Orthorhombic Mn4InAlB4 from first principles

Mn4InAlB4 was built from Fe4InAlB4 (Cmmm; itself made from Mn2AlB2 by substitution) by replacing Fe by Mn.

How was it computed?
The geometry is from r2SCAN (VASP, 520 eV cutoff) under symmetry constraints. Single-point runs followed with AM05 (Quantum ESPRESSO). Values from PBEsol (VASP) and the machine-learned potential PET-OMat-S follow a separate relaxation.

Computing times, on virtual CPUs of a shared Intel Xeon server
Method | k-points | One run
r2SCAN (VASP) | 11×6×11 | not given
r2SCAN (GPAW) | 11×6×11 | 16 min on 8 CPUs
PBEsol (VASP) | 11×6×11 | not given
AM05 (Quantum ESPRESSO) | 11×6×11 | not given
LAK (VASP) | 11×6×11 | not given
PET-OMat-S | n/a | under 1 s on 1 CPU
One run is the wall time to compute the 10-atom cell from scratch, at fixed geometry with those k-points, plus any analysis of its bands, orbitals and charges, which differs between methods.

r2SCAN tends to overstate a metal's moments. The formation energy's elemental references include antiferromagnetic fcc Mn. The density of states is a broadened average over interpolated bands, and can be 20% or more from the value at the Fermi level itself. The spins were started parallel, and another order may lie lower.

Where are the atoms?
Orthorhombic, Cmmm (No. 65), with a = 2.999 Å, b = 11.595 Å, c = 6.077 Å
B 4i (0, 0.2157, 0), 4j (0, 0.2066, 1/2)
Al 2d (0, 0, 1/2)
Mn 8n (0, 0.3490, 0.262)
In 2a (0, 0, 0)

What does the calculation predict?
Property | Method and value
Formation energy (eV/atom) | r2SCAN gives −0.224, PBEsol gives −0.353, PET-OMat-S gives −0.306
Spin moment per atom (μB) | r2SCAN gives 1.06, PBEsol gives 0.10, AM05 gives 0.36
Volume per atom (Å³) | r2SCAN gives 10.57, PBEsol gives 9.59, PET-OMat-S gives 9.85
Bulk modulus (GPa) | PET-OMat-S gives 187
Density of states at E_F (states/eV per atom) | r2SCAN gives 0.40, PBEsol gives 0.69, AM05 gives 0.92

It has no band gap in r2SCAN, and the states at the Fermi level are mainly Mn d.

What is known of its stability?
At 0 K, PET-OMat-S finds no imaginary vibration in a supercell of 20 atoms.